Tetragonal CaZrIr2Al from first principles

The starting structure is a calculated one from the Alexandria database (agm005022528).

How was it computed?
The geometry is from r2SCAN (our DFT code, 500 eV cutoff) under symmetry constraints. Single-point runs followed with the hybrid HSE06 (our DFT code). Values from PBEsol (our DFT code) and the machine-learned potential MACE-MPA-0 follow a separate relaxation.

Computing times, on virtual CPUs of a shared AMD EPYC server
Method | k-points | One run
r2SCAN (our DFT code) | 9×9×9 | 37 s on 1 CPU
r2SCAN (VASP) | 9×9×9 | not given
PBEsol (our DFT code) | 9×9×9 | 26 s on 1 CPU
r2SCAN+SOC (our DFT code) | 9×9×9 | 87 s on 1 CPU
HSE06 (our DFT code) | 9×9×9 | 48 s on 8 CPUs
MACE-MPA-0 | n/a | under 1 s on 1 CPU
One run is the wall time to compute the 5-atom cell from scratch, at fixed geometry with those k-points, plus any analysis of its bands, orbitals and charges, which differs between methods.

HSE06 tends to make a metal's bands too wide and its moments too large, so a GGA is often nearer to measurement. The density of states is a broadened average over interpolated bands, and can be 20% or more from the value at the Fermi level itself.

Where are the atoms?
The crystal is tetragonal, I-4m2 (No. 119), with a = 4.221 Å, c = 11.339 Å. Its sites are Al 2d (1/2, 0, 1/4); Ca 2a (0, 0, 0); Zr 2c (0, 1/2, 1/4); Ir 4e (0, 0, 0.3876).

What is known of its stability?
At 0 K, PBEsol finds no imaginary vibration at the zone centre.

What does the calculation predict?
Property | r2SCAN | HSE06 | PBEsol | MACE-MPA-0
Formation energy (eV/atom) | −0.815 | n/a | −0.681 | −0.739
Volume per atom (Å³) | 20.21 | n/a | 19.83 | 20.39
Bulk modulus (GPa) | n/a | n/a | 128 | 108
Density of states at E_F (states/eV per atom) | 0.48 | 0.38 | 0.50 | n/a
Shear modulus (GPa) | n/a | n/a | 34 | 28
Debye temperature from elasticity (K) | n/a | n/a | 241 | 220
Highest phonon at Γ (cm⁻¹) | n/a | n/a | 320 | 293

It has no band gap in r2SCAN. It has none in HSE06 either.